NaLiY2S4 (P1)

NaLiY2S4 was built from NaLiY2S4 (C2/m; itself made from LiYS2 by substitution) by rearranging the Li and Y atoms into a pattern of space group P1.

Structure relaxed by r2SCAN in the program VASP. Also run on that structure: mBJ (VASP). Relaxed separately: PBEsol (VASP).

Computing times, on virtual CPUs of a shared Intel Xeon server
Method | k-points | One run
r2SCAN (VASP) | 4×4×4 | not given
r2SCAN (GPAW) | 4×4×4 | 21 min on 8 CPUs
PBEsol (VASP) | 4×4×4 | not given
mBJ (VASP) | 4×4×4 | not given
One run is the wall time to compute the 16-atom cell from scratch, at fixed geometry with those k-points, plus any analysis of its bands, orbitals and charges, which differs between methods.

The formation energy's elemental references include the S8 molecule.

The crystal is triclinic (P1). Its primitive cell in POSCAR format:
NaLiY2S4
1.0
-6.4742 1.9182 -0.0475
0.0462 7.825 -0.0152
1.2024 -3.8923 -6.7095
Li Y Na S
2 4 2 8
Direct
0.0284 0.7524 0.5111
0.509 0.9803 0.2374
0.9977 0.238 0.4866
0.4901 0.5057 0.2471
0.5078 0.9966 0.7521
0.5014 0.5088 0.7581
0.9976 0.2476 0.002
0.9976 0.7566 0.0063
0.7437 0.1309 0.6198
0.7469 0.6185 0.6136
0.253 0.8804 0.3873
0.2464 0.386 0.3888
0.7273 0.628 0.1257
0.7327 0.1353 0.1332
0.2553 0.3648 0.8648
0.2651 0.87 0.8661

At 0 K, the machine-learned potential MACE-MPA-0+D3(BJ) finds no imaginary vibration in a supercell of 32 atoms. In r2SCAN another ordering, of space group P-1, lies 32 meV/atom lower.

Property | Method and value
Band gap (eV) | r2SCAN gives 1.93, mBJ gives 2.30, PBEsol gives 1.42
Formation energy (eV/atom) | r2SCAN gives −2.118, PBEsol gives −1.860
Volume per atom (Å³) | r2SCAN gives 21.33, PBEsol gives 20.73
Harmonic-mean electron mass (m_e) | r2SCAN gives 0.479, PBEsol gives 0.449

In r2SCAN the valence edge is mainly S p; the conduction edge is mainly Y d.